Relaxed structures: CsKCaH4

In CsKCaH4, every K atom was replaced by Na, Rb or Ag. Each began in the structure of CsKCaH4, and the atoms and the lattice relaxed within its symmetry.

CsKCaH4 (I4mm), relaxed in PBEsol+D3(BJ) (our DFT code):
{"group": "I4mm", "cell": {"a": 4.372, "c": 14.391}, "sites": [["Ca", "2a", 0, 0, 0.349], ["Cs", "2a", 0, 0, 0.9991], ["H", "2a", 0, 0, 0.1946], ["H", "2a", 0, 0, 0.5086], ["H", "4b", 0, 0.5, 0.3417], ["K", "2a", 0, 0, 0.7044]]}

CsKCaH4 (I4mm), relaxed in r2SCAN (our DFT code):
{"group": "I4mm", "cell": {"a": 4.5, "c": 14.962}, "sites": [["Ca", "2a", 0, 0, 0.3476], ["Cs", "2a", 0, 0, 0.9995], ["H", "2a", 0, 0, 0.1965], ["H", "2a", 0, 0, 0.5041], ["H", "4b", 0, 0.5, 0.342], ["K", "2a", 0, 0, 0.7074]]}

CsNaCaH4 (I4mm), unstable to distortion according to a learned potential, relaxed in PBEsol (VASP):
{"group": "I4mm", "cell": {"a": 4.388, "c": 14.1}, "sites": [["Ca", "2a", 0, 0, 0.348], ["Cs", "2a", 0, 0, 0.0008], ["H", "2a", 0, 0, 0.1935], ["H", "2a", 0, 0, 0.5165], ["H", "4b", 0, 0.5, 0.3359], ["Na", "2a", 0, 0, 0.7085]]}

CsNaCaH4 (I4mm), unstable to distortion according to a learned potential, relaxed in PBEsol+D3(BJ) (our DFT code):
{"group": "I4mm", "cell": {"a": 4.309, "c": 13.766}, "sites": [["Ca", "2a", 0, 0, 0.3494], ["Cs", "2a", 0, 0, 0.0005], ["H", "2a", 0, 0, 0.1931], ["H", "2a", 0, 0, 0.5209], ["H", "4b", 0, 0.5, 0.3345], ["Na", "2a", 0, 0, 0.7062]]}

CsNaCaH4 (I4mm), unstable to distortion according to a learned potential, relaxed in r2SCAN (our DFT code) (doubtful: it relaxed to a cell whose proportions differ from the given one's by over 8%):
{"group": "I4mm", "cell": {"a": 4.383, "c": 15.744}, "sites": [["Ca", "2a", 0, 0, 0.3425], ["Cs", "2a", 0, 0, 0.0114], ["H", "2a", 0, 0, 0.1986], ["H", "2a", 0, 0, 0.4865], ["H", "4b", 0, 0.5, 0.3292], ["Na", "2a", 0, 0, 0.7418]]}

CsRbCaH4 (I4mm), relaxed in PBEsol (VASP):
{"group": "I4mm", "cell": {"a": 4.488, "c": 14.932}, "sites": [["Ca", "2a", 0, 0, 0.3484], ["Cs", "2a", 0, 0, 0.9974], ["H", "2a", 0, 0, 0.1965], ["H", "2a", 0, 0, 0.5025], ["H", "4b", 0, 0.5, 0.3454], ["Rb", "2a", 0, 0, 0.7034]]}

CsRbCaH4 (I4mm), relaxed in PBEsol+D3(BJ) (our DFT code):
{"group": "I4mm", "cell": {"a": 4.405, "c": 14.622}, "sites": [["Ca", "2a", 0, 0, 0.3488], ["Cs", "2a", 0, 0, 0.9981], ["H", "2a", 0, 0, 0.1955], ["H", "2a", 0, 0, 0.5046], ["H", "4b", 0, 0.5, 0.3451], ["Rb", "2a", 0, 0, 0.702]]}

CsAgCaH4 (I4mm), unstable to distortion according to a learned potential, relaxed in PBEsol+D3(BJ) (our DFT code):
{"group": "I4mm", "cell": {"a": 3.853, "c": 16.569}, "sites": [["Ag", "2a", 0, 0, 0.6612], ["Ca", "2a", 0, 0, 0.3142], ["Cs", "2a", 0, 0, 0.9978], ["H", "2a", 0, 0, 0.1787], ["H", "2a", 0, 0, 0.5582], ["H", "4b", 0, 0.5, 0.3645]]}

CsAgCaH4 (I4mm), unstable to distortion according to a learned potential, relaxed in r2SCAN (our DFT code):
{"group": "I4mm", "cell": {"a": 4.145, "c": 16.53}, "sites": [["Ag", "2a", 0, 0, 0.659], ["Ca", "2a", 0, 0, 0.3194], ["Cs", "2a", 0, 0, 0.0004], ["H", "2a", 0, 0, 0.1847], ["H", "2a", 0, 0, 0.5558], ["H", "4b", 0, 0.5, 0.3599]]}

CsAgCaH4 (I4mm), held on the lattice of CsKCaH4, relaxed in PBEsol (VASP):
{"group": "I4mm", "cell": {"a": 4.453, "c": 14.7}, "sites": [["Ag", "2a", 0, 0, 0.7895], ["Ca", "2a", 0, 0, 0.3346], ["Cs", "2a", 0, 0, 0.0221], ["H", "2a", 0, 0, 0.1929], ["H", "2a", 0, 0, 0.4836], ["H", "4b", 0, 0.5, 0.3082]]}

CsAgCaH4 (I4mm), held on the lattice of CsKCaH4, relaxed in PBEsol+D3(BJ) (our DFT code):
{"group": "I4mm", "cell": {"a": 4.373, "c": 14.391}, "sites": [["Ag", "2a", 0, 0, 0.7838], ["Ca", "2a", 0, 0, 0.3382], ["Cs", "2a", 0, 0, 0.0233], ["H", "2a", 0, 0, 0.1947], ["H", "2a", 0, 0, 0.4896], ["H", "4b", 0, 0.5, 0.3047]]}

CsAgCaH4 (I4mm), held on the lattice of CsKCaH4, relaxed in r2SCAN (our DFT code):
{"group": "I4mm", "cell": {"a": 4.5, "c": 14.965}, "sites": [["Ag", "2a", 0, 0, 0.7882], ["Ca", "2a", 0, 0, 0.3321], ["Cs", "2a", 0, 0, 0.0205], ["H", "2a", 0, 0, 0.1925], ["H", "2a", 0, 0, 0.4791], ["H", "4b", 0, 0.5, 0.3134]]}
